Tetragonal Pb2CaNAs from first principles

Pb2CaNAs was built from Sr2CaNAs (P4/mmm) by replacing Sr by Pb.

We optimised the atoms and lattice with plane-wave r2SCAN in VASP, keeping the symmetry. For comparison we relaxed it with PBEsol (Quantum ESPRESSO), the machine-learned potential PET-OMat-S and MS2 (VASP).

Computing times, on virtual CPUs of a shared Intel Xeon server
Method | k-points | One run
r2SCAN (VASP) | 8×8×8 | not given
r2SCAN (GPAW) | 8×8×8 | 4.5 min on 8 CPUs
PBEsol (Quantum ESPRESSO) | 8×8×8 | not given
MS2 (VASP) | 8×8×8 | not given
TASK (VASP) | 8×8×8 | not given
HSE06 (VASP) | 4×4×5 | not given
PET-OMat-S | n/a | under 1 s on 1 CPU
One run is the wall time to compute the 5-atom cell from scratch, at fixed geometry with those k-points, plus any analysis of its bands, orbitals and charges, which differs between methods.

A machine-learned potential finds that this structure, once disturbed, distorts and gains at least 119 meV per atom. The density of states is a broadened average over interpolated bands, and can be 20% or more from the value at the Fermi level itself.

Method | Formation energy (eV/atom) | Volume per atom (Å³) | Bulk modulus (GPa) | Density of states at E_F (states/eV per atom)
r2SCAN | −0.137 | 23.51 | n/a | 0.36
PBEsol | −0.110 | 22.67 | n/a | 0.38
PET-OMat-S | −0.086 | 24.21 | 54 | n/a
MS2 | n/a | 22.80 | n/a | 0.38

It has no band gap in r2SCAN. Local-orbital LDA in the program SIESTA disagrees on the formation energy, giving −0.304 eV/atom.

At 0 K, PET-OMat-S finds it unstable, with imaginary vibration at the zone centre (down to 225i cm⁻¹).

The crystal is tetragonal (P4/mmm). Its primitive cell in fractional coordinates:
a, b, c = 4.986, 4.986, 4.729 Å; α, β, γ = 90°, 90°, 90°
N 0 0 0.5
Ca 0 0 0
As 0.5 0.5 0
Pb 0 0.5 0.5
Pb 0.5 0 0.5